Relaxed structures: Au3Ag

One point defect at a time was put into Au3Ag: Ag vacancy; Au vacancy (site 1 of 4); Au vacancy (site 4 of 4). The perfect cell has 32 atoms. Its lattice was held, and the atoms relaxed.

Au3Ag (R-3m), relaxed in PBEsol:
{"group": "R-3m", "cell": {"a": 2.868, "c": 56.936}, "sites": [["Ag", "6c", 0, 0, 0.3748], ["Au", "3a", 0, 0, 0], ["Au", "3b", 0, 0, 0.5], ["Au", "6c", 0, 0, 0.1248], ["Au", "6c", 0, 0, 0.2507]]}

A neutral Ag vacancy in Au3Ag (R-3m), 32-atom cell, relaxed in PBEsol:
{"group": "R3m", "cell": {"a": 5.736, "c": 56.936}, "sites": [["Ag", "3a", 0, 0, 0.3747], ["Ag", "9b", 0.0002, 0.5001, 0.3744], ["Ag", "9b", 0.1667, 0.3334, 0.9586], ["Au", "3a", 0, 0, 0.1247], ["Au", "3a", 0, 0, 0.2513], ["Au", "3a", 0, 0, 0.5001], ["Au", "3a", 0, 0, 0.7492], ["Au", "3a", 0, 0, 0.8749], ["Au", "3a", 0, 0, 0.9996], ["Au", "9b", 0.0002, 0.5001, 0.749], ["Au", "9b", 0.0002, 0.5001, 0.1248], ["Au", "9b", 0.0023, 0.5012, 0.2515], ["Au", "9b", 0.1667, 0.3335, 0.2089], ["Au", "9b", 0.167, 0.334, 0.8335], ["Au", "9b", 0.168, 0.336, 0.3327]]}

A neutral Au vacancy (site 1 of 4) in Au3Ag (R-3m), 32-atom cell, relaxed in PBEsol:
{"group": "R3m", "cell": {"a": 5.736, "c": 56.936}, "sites": [["Ag", "3a", 0, 0, 0.3747], ["Ag", "3a", 0, 0, 0.625], ["Ag", "9b", 0.0003, 0.5002, 0.3747], ["Ag", "9b", 0.0003, 0.5002, 0.6246], ["Au", "3a", 0, 0, 0.1246], ["Au", "3a", 0, 0, 0.2501], ["Au", "3a", 0, 0, 0.5008], ["Au", "3a", 0, 0, 0.7495], ["Au", "3a", 0, 0, 0.9998], ["Au", "9b", 0.0003, 0.5001, 0.9996], ["Au", "9b", 0.0029, 0.5014, 0.5012], ["Au", "9b", 0.1667, 0.3334, 0.2086], ["Au", "9b", 0.1668, 0.3336, 0.4589], ["Au", "9b", 0.1671, 0.3342, 0.0828], ["Au", "9b", 0.1682, 0.3364, 0.583]]}

A neutral Au vacancy (site 4 of 4) in Au3Ag (R-3m), 32-atom cell, relaxed in PBEsol:
{"group": "R-3m", "cell": {"a": 5.736, "c": 56.936}, "sites": [["Ag", "6c", 0, 0, 0.3751], ["Ag", "18h", 0.001, 0.5005, 0.625], ["Au", "3a", 0, 0, 0], ["Au", "6c", 0, 0, 0.1254], ["Au", "6c", 0, 0, 0.251], ["Au", "9d", 0, 0.5, 0.5], ["Au", "9e", 0, 0.5, 0], ["Au", "18h", 0.0004, 0.5002, 0.25], ["Au", "18h", 0.0032, 0.5016, 0.126]]}
